Relaxed structures: CaCdZn

The amount of Au in CaCdZn was varied, by putting it in place of one Cd atom in cells of 24 and 12 atoms. In each cell the atoms and the lattice relaxed.

Au substituting for Cd in CaCdZn (Ima2), 12.5% Au, relaxed in PBE (VASP):
24
Lattice="-4.7461 0.0344 7.5562 -4.7461 -0.0344 -7.5562 4.7461 -7.984 -0.0369" pbc="T T T"
Ca -1.105 -6.393 -3.856
Ca -3.56 -1.557 -3.858
Cd -3.56 -4.853 -2.361
Cd -5.92 -3.22 -2.335
Cd -1.199 -3.22 -2.335
Cd 1.187 -4.806 -2.236
Zn 1.187 -7.44 -1.466
Zn -5.923 -0.594 -1.497
Zn -1.197 -0.594 -1.497
Zn -3.56 -7.482 -1.431
Ca -5.823 -5.647 -0.006
Ca -1.296 -5.647 -0.006
Ca -3.56 -2.382 -0.048
Ca 1.187 -2.386 -0.015
Cd -5.946 -0.756 1.427
Cd -1.174 -0.756 1.427
Cd 1.187 -7.124 1.456
Au -3.56 -7.14 1.558
Zn -3.56 -4.555 2.299
Zn 1.187 -4.524 2.314
Zn -5.94 -3.394 2.288
Zn -1.179 -3.394 2.288
Ca -1.268 -6.358 3.7
Ca -3.56 -1.584 3.748

Au substituting for Cd in CaCdZn (Ima2), 25% Au, relaxed in PBE (VASP):
12
Lattice="2.3589 3.9653 -3.7065 -2.3614 4.0327 3.7763 4.7278 0.0643 7.4875" pbc="T T T"
Ca 1.25 5.607 -0.001
Au 1.182 0.84 1.557
Zn 1.187 3.413 2.284
Zn 3.542 4.59 2.342
Zn -1.182 4.57 2.402
Ca 3.47 1.631 3.713
Ca 1.093 6.426 3.768
Cd 5.928 3.24 5.173
Cd 1.162 3.275 5.247
Cd 3.544 4.868 5.248
Zn 3.534 7.48 6.085
Ca 3.643 2.433 7.525
